Relaxed structures: MgZn5Te6

Biaxial strain was applied to MgZn5Te6 in the (10-10) plane. Positive strain is tensile. The atoms and the rest of the lattice relaxed, so that the only stress is the imposed one.

MgZn5Te6 (P3m1), -1.6% biaxial strain in the (10-10) plane, relaxed in r2SCAN:
{"group": "Cm", "cell": {"a": 7.64, "b": 4.286, "c": 21.132, "beta": 90.03}, "sites": [["Mg", "2a", 0.4949, 0.5, 0.5007], ["Te", "2a", 0.009, 0, 0.1241], ["Te", "2a", 0.163, 0.5, 0.7961], ["Te", "2a", 0.1658, 0.5, 0.4515], ["Te", "2a", 0.3347, 0, 0.9596], ["Te", "2a", 0.3372, 0, 0.2879], ["Te", "2a", 0.4906, 0.5, 0.6318], ["Zn", "2a", 0.0047, 0, 0.9995], ["Zn", "2a", 0.1606, 0.5, 0.6721], ["Zn", "2a", 0.1672, 0.5, 0.3273], ["Zn", "2a", 0.3332, 0, 0.8355], ["Zn", "2a", 0.3391, 0, 0.1639]]}

MgZn5Te6 (P3m1), -1.6% biaxial strain in the (10-10) plane, relaxed in PBEsol:
{"group": "Cm", "cell": {"a": 7.585, "b": 4.252, "c": 20.993, "beta": 90.03}, "sites": [["Mg", "2a", 0.4946, 0.5, 0.5011], ["Te", "2a", 0.0093, 0, 0.1239], ["Te", "2a", 0.1632, 0.5, 0.7965], ["Te", "2a", 0.1657, 0.5, 0.4507], ["Te", "2a", 0.3348, 0, 0.9598], ["Te", "2a", 0.337, 0, 0.2875], ["Te", "2a", 0.4903, 0.5, 0.6327], ["Zn", "2a", 0.005, 0, 0.9994], ["Zn", "2a", 0.1606, 0.5, 0.6726], ["Zn", "2a", 0.1668, 0.5, 0.3266], ["Zn", "2a", 0.3336, 0, 0.8357], ["Zn", "2a", 0.3391, 0, 0.1635]]}

MgZn5Te6 (P3m1), -0.8% biaxial strain in the (10-10) plane, relaxed in r2SCAN:
{"group": "Cm", "cell": {"a": 7.591, "b": 4.321, "c": 21.304, "beta": 90.01}, "sites": [["Mg", "2a", 0.4974, 0.5, 0.5008], ["Te", "2a", 0.0043, 0, 0.1239], ["Te", "2a", 0.165, 0.5, 0.7959], ["Te", "2a", 0.1662, 0.5, 0.4512], ["Te", "2a", 0.334, 0, 0.9594], ["Te", "2a", 0.3351, 0, 0.2877], ["Te", "2a", 0.4956, 0.5, 0.6317], ["Zn", "2a", 0.0023, 0, 0.9997], ["Zn", "2a", 0.1639, 0.5, 0.6724], ["Zn", "2a", 0.1668, 0.5, 0.3275], ["Zn", "2a", 0.3334, 0, 0.8358], ["Zn", "2a", 0.3361, 0, 0.1641]]}

MgZn5Te6 (P3m1), -0.8% biaxial strain in the (10-10) plane, relaxed in PBEsol:
{"group": "Cm", "cell": {"a": 7.534, "b": 4.287, "c": 21.164, "beta": 90.0}, "sites": [["Mg", "2a", 0.4976, 0.5, 0.5012], ["Te", "2a", 0.0039, 0, 0.1237], ["Te", "2a", 0.1652, 0.5, 0.7964], ["Te", "2a", 0.1665, 0.5, 0.4503], ["Te", "2a", 0.3338, 0, 0.9596], ["Te", "2a", 0.3347, 0, 0.2872], ["Te", "2a", 0.4962, 0.5, 0.6325], ["Zn", "2a", 0.0021, 0, 0.9996], ["Zn", "2a", 0.1646, 0.5, 0.6729], ["Zn", "2a", 0.1663, 0.5, 0.3268], ["Zn", "2a", 0.3336, 0, 0.836], ["Zn", "2a", 0.3355, 0, 0.1637]]}

MgZn5Te6 (P3m1), +0.8% biaxial strain in the (10-10) plane, relaxed in r2SCAN:
{"group": "Cm", "cell": {"a": 7.499, "b": 4.391, "c": 21.647, "beta": 90.01}, "sites": [["Mg", "2a", 0.4975, 0.5, 0.501], ["Te", "2a", 0.0042, 0, 0.1235], ["Te", "2a", 0.1673, 0.5, 0.9592], ["Te", "2a", 0.1684, 0.5, 0.2872], ["Te", "2a", 0.3317, 0, 0.7957], ["Te", "2a", 0.3329, 0, 0.4507], ["Te", "2a", 0.4958, 0.5, 0.6314], ["Zn", "2a", 0.0022, 0, 0.0001], ["Zn", "2a", 0.1666, 0.5, 0.8363], ["Zn", "2a", 0.1692, 0.5, 0.1644], ["Zn", "2a", 0.3307, 0, 0.673], ["Zn", "2a", 0.3335, 0, 0.3277]]}

MgZn5Te6 (P3m1), +0.8% biaxial strain in the (10-10) plane, relaxed in PBEsol:
{"group": "Cm", "cell": {"a": 7.438, "b": 4.356, "c": 21.505, "beta": 90.0}, "sites": [["Mg", "2a", 0.4977, 0.5, 0.4986], ["Te", "2a", 0.0037, 0, 0.8767], ["Te", "2a", 0.1671, 0.5, 0.0407], ["Te", "2a", 0.1681, 0.5, 0.7134], ["Te", "2a", 0.3319, 0, 0.2039], ["Te", "2a", 0.3332, 0, 0.5503], ["Te", "2a", 0.4963, 0.5, 0.3677], ["Zn", "2a", 0.002, 0, 0.9999], ["Zn", "2a", 0.1669, 0.5, 0.1634], ["Zn", "2a", 0.1687, 0.5, 0.8359], ["Zn", "2a", 0.3314, 0, 0.3264], ["Zn", "2a", 0.333, 0, 0.6729]]}

MgZn5Te6 (P3m1), +1.6% biaxial strain in the (10-10) plane, relaxed in r2SCAN:
{"group": "Cm", "cell": {"a": 7.455, "b": 4.425, "c": 21.819, "beta": 90.03}, "sites": [["Mg", "2a", 0.4949, 0.5, 0.501], ["Te", "2a", 0.0085, 0, 0.1233], ["Te", "2a", 0.1678, 0.5, 0.959], ["Te", "2a", 0.1703, 0.5, 0.287], ["Te", "2a", 0.33, 0, 0.7955], ["Te", "2a", 0.3325, 0, 0.4504], ["Te", "2a", 0.4914, 0.5, 0.6313], ["Zn", "2a", 0.0043, 0, 0.0003], ["Zn", "2a", 0.1666, 0.5, 0.8365], ["Zn", "2a", 0.1721, 0.5, 0.1645], ["Zn", "2a", 0.3279, 0, 0.6732], ["Zn", "2a", 0.3338, 0, 0.3278]]}

MgZn5Te6 (P3m1), +1.6% biaxial strain in the (10-10) plane, relaxed in PBEsol:
{"group": "Cm", "cell": {"a": 7.392, "b": 4.391, "c": 21.676, "beta": 90.03}, "sites": [["Mg", "2a", 0.4947, 0.5, 0.5014], ["Te", "2a", 0.0088, 0, 0.1231], ["Te", "2a", 0.1678, 0.5, 0.9592], ["Te", "2a", 0.1703, 0.5, 0.2864], ["Te", "2a", 0.3299, 0, 0.796], ["Te", "2a", 0.3325, 0, 0.4494], ["Te", "2a", 0.4911, 0.5, 0.6322], ["Zn", "2a", 0.0046, 0, 0.0003], ["Zn", "2a", 0.1668, 0.5, 0.8369], ["Zn", "2a", 0.1721, 0.5, 0.1642], ["Zn", "2a", 0.3279, 0, 0.6738], ["Zn", "2a", 0.3336, 0, 0.3272]]}

MgZn5Te6 (P3m1), +1.6% biaxial strain in the (10-10) plane, other dimensions held, relaxed in r2SCAN:
{"group": "Cm", "cell": {"a": 7.544, "b": 4.425, "c": 21.819, "beta": 90.0}, "sites": [["Mg", "2a", 0.4972, 0.5, 0.5008], ["Te", "2a", 0.0047, 0, 0.1235], ["Te", "2a", 0.1673, 0.5, 0.9592], ["Te", "2a", 0.1687, 0.5, 0.2872], ["Te", "2a", 0.3315, 0, 0.7957], ["Te", "2a", 0.3329, 0, 0.4506], ["Te", "2a", 0.4953, 0.5, 0.6315], ["Zn", "2a", 0.0023, 0, 0.0002], ["Zn", "2a", 0.1666, 0.5, 0.8363], ["Zn", "2a", 0.1697, 0.5, 0.1644], ["Zn", "2a", 0.3303, 0, 0.673], ["Zn", "2a", 0.3336, 0, 0.3278]]}

MgZn5Te6 (P3m1), +1.6% biaxial strain in the (10-10) plane, other dimensions held, relaxed in PBEsol:
{"group": "Cm", "cell": {"a": 7.485, "b": 4.391, "c": 21.676, "beta": 90.0}, "sites": [["Mg", "2a", 0.4972, 0.5, 0.5012], ["Te", "2a", 0.0047, 0, 0.1233], ["Te", "2a", 0.1673, 0.5, 0.9593], ["Te", "2a", 0.1686, 0.5, 0.2866], ["Te", "2a", 0.3315, 0, 0.7961], ["Te", "2a", 0.3329, 0, 0.4497], ["Te", "2a", 0.4953, 0.5, 0.6323], ["Zn", "2a", 0.0024, 0, 0.0001], ["Zn", "2a", 0.1667, 0.5, 0.8367], ["Zn", "2a", 0.1696, 0.5, 0.1641], ["Zn", "2a", 0.3304, 0, 0.6736], ["Zn", "2a", 0.3334, 0, 0.3271]]}
